Relaxed structures: HgMnTe2

In HgMnTe2, one Hg atom in 8 was replaced by Al or In. All runs used one cell of 32 atoms, in which the atoms and the lattice relaxed.

HgMnTe2 (P-4m2), spin-polarized, relaxed in PBE (VASP):
{"group": "P-4m2", "cell": {"a": 4.578, "c": 6.39}, "sites": [["Hg", "1d", 0, 0, 0.5], ["Mn", "1b", 0.5, 0.5, 0], ["Te", "2g", 0, 0.5, 0.773]]}

Al substituting for Hg in HgMnTe2 (P-4m2), 1 in 8, spin-polarized, relaxed in PBE (VASP):
{"group": "I-4m2", "cell": {"a": 9.144, "c": 25.469}, "sites": [["Al", "2c", 0, 0.5, 0.25], ["Hg", "2a", 0, 0, 0], ["Hg", "2b", 0, 0, 0.5], ["Hg", "2d", 0, 0.5, 0.75], ["Hg", "4e", 0, 0, 0.2563], ["Hg", "4f", 0, 0.5, 0.504], ["Mn", "16j", 0.2453, 0.2542, 0.1258], ["Te", "8i", 0, 0.2449, 0.9284], ["Te", "8i", 0, 0.2533, 0.4327], ["Te", "8i", 0, 0.2546, 0.679], ["Te", "8i", 0, 0.2622, 0.1882]]}

In substituting for Hg in HgMnTe2 (P-4m2), 1 in 8, spin-polarized, relaxed in PBE (VASP):
{"group": "I-4m2", "cell": {"a": 9.183, "c": 25.593}, "sites": [["Hg", "2a", 0, 0, 0], ["Hg", "2b", 0, 0, 0.5], ["Hg", "2d", 0, 0.5, 0.75], ["Hg", "4e", 0, 0, 0.2545], ["Hg", "4f", 0, 0.5, 0.5012], ["In", "2c", 0, 0.5, 0.25], ["Mn", "16j", 0.2491, 0.25, 0.3755], ["Te", "8i", 0, 0.2477, 0.1824], ["Te", "8i", 0, 0.2488, 0.9307], ["Te", "8i", 0, 0.2512, 0.4317], ["Te", "8i", 0, 0.2536, 0.6803]]}
